Relaxed structures: Ti2Ni2GeSi

Films of Ti2Ni2GeSi with (010) faces were cut to different thicknesses. Each has the bulk's composition, and bare surfaces. Indices refer to the conventional cell of the ordered crystal (Pmc21). The in-plane lattice was held at the bulk's, and all atoms relaxed.

Ti2Ni2GeSi (Pmc21), relaxed in r2SCAN:
{"group": "Pmc2_1", "cell": {"a": 3.679, "b": 7.036, "c": 6.18}, "sites": [["Ge", "2a", 0, 0.3719, 0.761], ["Ni", "2a", 0, 0.3025, 0.1425], ["Ni", "2b", 0.5, 0.1823, 0.8646], ["Si", "2b", 0.5, 0.1291, 0.2361], ["Ti", "2a", 0, 0.0657, 0.5214], ["Ti", "2b", 0.5, 0.4328, 0.4744]]}

Ti2Ni2GeSi (Pmc21), relaxed in PBEsol:
{"group": "Pmc2_1", "cell": {"a": 3.663, "b": 7.017, "c": 6.137}, "sites": [["Ge", "2a", 0, 0.3726, 0.7607], ["Ni", "2a", 0, 0.3025, 0.1432], ["Ni", "2b", 0.5, 0.1833, 0.8633], ["Si", "2b", 0.5, 0.1283, 0.2365], ["Ti", "2a", 0, 0.0662, 0.5225], ["Ti", "2b", 0.5, 0.4325, 0.4737]]}

Ti2Ni2GeSi (Pmc21), relaxed in r2SCAN+rVV10:
{"group": "Pmc2_1", "cell": {"a": 3.671, "b": 7.021, "c": 6.162}, "sites": [["Ge", "2a", 0, 0.372, 0.761], ["Ni", "2a", 0, 0.3027, 0.1426], ["Ni", "2b", 0.5, 0.1825, 0.8643], ["Si", "2b", 0.5, 0.129, 0.2361], ["Ti", "2a", 0, 0.0659, 0.5216], ["Ti", "2b", 0.5, 0.4328, 0.4744]]}

The (010) surface of Ti2Ni2GeSi (Pmc21), 7.0 Å film, relaxed in r2SCAN:
12
Lattice="6.1789 0 0 0 3.6801 0 0 0 19.0695" pbc="T T F"
Ge 1.757 0 6.714
Ti 6.026 1.84 6.708
Ni 4.004 0 7.489
Ni 2.175 1.84 8.209
Si 4.455 1.84 8.716
Ti 0.119 0 8.952
Ti 3.208 0 10.117
Si 1.365 1.84 10.354
Ni 5.265 1.84 10.86
Ni 0.915 0 11.581
Ge 4.847 0 12.355
Ti 2.937 1.84 12.361

The (010) surface of Ti2Ni2GeSi (Pmc21), 7.0 Å film, relaxed in PBEsol:
12
Lattice="6.1365 0 0 0 3.6629 0 0 0 19.0695" pbc="T T F"
Ge 1.747 0 6.709
Ti 5.96 1.831 6.722
Ni 3.988 0 7.488
Ni 2.163 1.831 8.197
Si 4.426 1.831 8.737
Ti 0.126 0 8.945
Ti 3.194 0 10.125
Si 1.357 1.831 10.333
Ni 5.231 1.831 10.872
Ni 0.92 0 11.581
Ti 2.892 1.831 12.348
Ge 4.815 0 12.36

The (010) surface of Ti2Ni2GeSi (Pmc21), 7.0 Å film, relaxed in r2SCAN+rVV10:
12
Lattice="6.1619 0 0 0 3.6707 0 0 0 19.0695" pbc="T T F"
Ge 1.755 0 6.711
Ti 5.994 1.835 6.703
Ni 3.999 0 7.485
Ni 2.17 1.835 8.209
Si 4.444 1.835 8.72
Ti 0.124 0 8.951
Ti 3.205 0 10.118
Si 1.363 1.835 10.349
Ni 5.251 1.835 10.86
Ni 0.918 0 11.584
Ge 4.835 0 12.359
Ti 2.913 1.835 12.367

The (010) surface of Ti2Ni2GeSi (Pmc21), 14.0 Å film, relaxed in r2SCAN:
24
Lattice="6.1789 0 0 0 3.6801 0 0 0 26.0868" pbc="T T F"
Ge 1.731 0 6.722
Ti 6.048 1.84 6.675
Ni 4.004 0 7.471
Ni 2.196 1.84 8.216
Si 4.495 1.84 8.675
Ti 0.164 0 9.002
Ti 3.183 0 10.014
Si 1.436 1.84 10.417
Ni 5.331 1.84 10.811
Ni 0.868 0 11.645
Ge 4.699 0 12.148
Ti 2.918 1.84 12.555
Ti 6.007 1.84 13.532
Ge 1.609 0 13.939
Ni 3.958 0 14.441
Ni 2.241 1.84 15.276
Si 4.526 1.84 15.67
Ti 0.094 0 16.073
Ti 3.253 0 17.085
Si 1.406 1.84 17.412
Ni 5.286 1.84 17.871
Ni 0.915 0 18.616
Ge 4.821 0 19.365
Ti 2.958 1.84 19.411

The (010) surface of Ti2Ni2GeSi (Pmc21), 14.0 Å film, relaxed in PBEsol:
24
Lattice="6.1365 0 0 0 3.6629 0 0 0 26.0868" pbc="T T F"
Ge 1.721 0 6.727
Ti 5.981 1.831 6.695
Ni 3.988 0 7.478
Ni 2.178 1.831 8.219
Si 4.464 1.831 8.701
Ti 0.166 0 9.005
Ti 3.17 0 10.027
Si 1.429 1.831 10.414
Ni 5.29 1.831 10.829
Ni 0.87 0 11.649
Ge 4.668 0 12.157
Ti 2.896 1.831 12.553
Ti 5.964 1.831 13.534
Ge 1.599 0 13.93
Ni 3.938 0 14.438
Ni 2.222 1.831 15.258
Si 4.498 1.831 15.673
Ti 0.102 0 16.06
Ti 3.234 0 17.082
Si 1.395 1.831 17.386
Ni 5.246 1.831 17.868
Ni 0.92 0 18.609
Ge 4.789 0 19.36
Ti 2.913 1.831 19.392

The (010) surface of Ti2Ni2GeSi (Pmc21), 14.0 Å film, relaxed in r2SCAN+rVV10:
24
Lattice="6.1619 0 0 0 3.6707 0 0 0 26.0868" pbc="T T F"
Ge 1.729 0 6.728
Ti 6.016 1.835 6.677
Ni 3.998 0 7.474
Ni 2.189 1.835 8.224
Si 4.483 1.835 8.686
Ti 0.166 0 9.008
Ti 3.177 0 10.022
Si 1.433 1.835 10.421
Ni 5.316 1.835 10.817
Ni 0.867 0 11.649
Ge 4.687 0 12.151
Ti 2.911 1.835 12.556
Ti 5.992 1.835 13.531
Ge 1.606 0 13.936
Ni 3.948 0 14.437
Ni 2.235 1.835 15.269
Si 4.514 1.835 15.665
Ti 0.096 0 16.065
Ti 3.247 0 17.079
Si 1.402 1.835 17.401
Ni 5.27 1.835 17.863
Ni 0.917 0 18.613
Ge 4.81 0 19.359
Ti 2.935 1.835 19.41

The (010) surface of Ti2Ni2GeSi (Pmc21), 21.1 Å film, relaxed in r2SCAN:
36
Lattice="6.1789 0 0 0 3.6801 0 0 0 33.1042" pbc="T T F"
Ge 1.735 0 6.713
Ti 6.053 1.84 6.667
Ni 4.008 0 7.462
Ni 2.2 1.84 8.206
Si 4.5 1.84 8.666
Ti 0.168 0 8.994
Ti 3.187 0 10.003
Si 1.442 1.84 10.409
Ni 5.337 1.84 10.802
Ni 0.872 0 11.638
Ge 4.7 0 12.136
Ti 2.923 1.84 12.551
Ti 6.012 1.84 13.512
Ge 1.608 0 13.932
Ni 3.964 0 14.426
Ni 2.241 1.84 15.269
Si 4.537 1.84 15.646
Ti 0.124 0 16.087
Ti 3.213 0 17.017
Si 1.448 1.84 17.458
Ni 5.331 1.84 17.835
Ni 0.874 0 18.679
Ge 4.698 0 19.172
Ti 2.923 1.84 19.592
Ti 6.012 1.84 20.554
Ge 1.61 0 20.968
Ni 3.961 0 21.466
Ni 2.248 1.84 22.302
Si 4.532 1.84 22.695
Ti 0.098 0 23.101
Ti 3.257 0 24.11
Si 1.41 1.84 24.438
Ni 5.289 1.84 24.898
Ni 0.918 0 25.642
Ge 4.824 0 26.391
Ti 2.963 1.84 26.438

The (010) surface of Ti2Ni2GeSi (Pmc21), 21.1 Å film, relaxed in PBEsol:
36
Lattice="6.1365 0 0 0 3.6629 0 0 0 33.1042" pbc="T T F"
Ge 1.723 0 6.727
Ti 5.986 1.831 6.694
Ni 3.989 0 7.478
Ni 2.181 1.831 8.218
Si 4.468 1.831 8.7
Ti 0.169 0 9.007
Ti 3.173 0 10.025
Si 1.435 1.831 10.415
Ni 5.296 1.831 10.828
Ni 0.873 0 11.65
Ge 4.668 0 12.154
Ti 2.899 1.831 12.557
Ti 5.968 1.831 13.523
Ge 1.597 0 13.933
Ni 3.941 0 14.432
Ni 2.22 1.831 15.265
Si 4.51 1.831 15.654
Ti 0.132 0 16.084
Ti 3.2 0 17.02
Si 1.442 1.831 17.45
Ni 5.289 1.831 17.839
Ni 0.873 0 18.673
Ge 4.666 0 19.171
Ti 2.9 1.831 19.581
Ti 5.968 1.831 20.547
Ge 1.599 0 20.951
Ni 3.941 0 21.454
Ni 2.228 1.831 22.276
Si 4.503 1.831 22.69
Ti 0.105 0 23.079
Ti 3.237 0 24.097
Si 1.399 1.831 24.404
Ni 5.249 1.831 24.886
Ni 0.921 0 25.626
Ge 4.791 0 26.377
Ti 2.918 1.831 26.41

The (010) surface of Ti2Ni2GeSi (Pmc21), 21.1 Å film, relaxed in r2SCAN+rVV10:
36
Lattice="6.1619 0 0 0 3.6707 0 0 0 33.1042" pbc="T T F"
Ge 1.732 0 6.727
Ti 6.021 1.835 6.676
Ni 4.001 0 7.473
Ni 2.193 1.835 8.222
Si 4.487 1.835 8.684
Ti 0.17 0 9.008
Ti 3.181 0 10.018
Si 1.439 1.835 10.421
Ni 5.322 1.835 10.815
Ni 0.87 0 11.649
Ge 4.687 0 12.146
Ti 2.915 1.835 12.559
Ti 5.996 1.835 13.519
Ge 1.604 0 13.937
Ni 3.953 0 14.429
Ni 2.235 1.835 15.27
Si 4.526 1.835 15.649
Ti 0.125 0 16.087
Ti 3.206 0 17.018
Si 1.445 1.835 17.455
Ni 5.316 1.835 17.834
Ni 0.872 0 18.675
Ge 4.685 0 19.168
Ti 2.915 1.835 19.585
Ti 5.996 1.835 20.545
Ge 1.606 0 20.958
Ni 3.951 0 21.455
Ni 2.241 1.835 22.289
Si 4.52 1.835 22.683
Ti 0.1 0 23.086
Ti 3.251 0 24.096
Si 1.406 1.835 24.42
Ni 5.274 1.835 24.882
Ni 0.92 0 25.631
Ge 4.813 0 26.377
Ti 2.94 1.835 26.429
